Relaxed structures: NbC

Films of NbC with (001) faces were cut to different thicknesses. Each has the bulk's composition, and bare surfaces. The in-plane lattice was held at the bulk's, and all atoms relaxed.

The (001) surface of NbC (Fm-3m), 6.7 Å film, relaxed in PBE (GPAW):
6
Lattice="3.1651 0 0 0 3.1651 0 0 0 17.4762" pbc="T T F"
C 1.583 1.583 6.434
Nb 0 0 6.652
C 0 0 8.738
Nb 1.583 1.583 8.738
Nb 0 0 10.825
C 1.583 1.583 11.043

The (001) surface of NbC (Fm-3m), 11.2 Å film, relaxed in PBE (GPAW):
10
Lattice="3.1651 0 0 0 3.1651 0 0 0 21.9524" pbc="T T F"
C 1.583 1.583 6.443
Nb 0 0 6.627
C 0 0 8.725
Nb 1.583 1.583 8.745
Nb 0 0 10.976
C 1.583 1.583 10.976
C 0 0 13.227
Nb 1.583 1.583 13.207
Nb 0 0 15.326
C 1.583 1.583 15.509
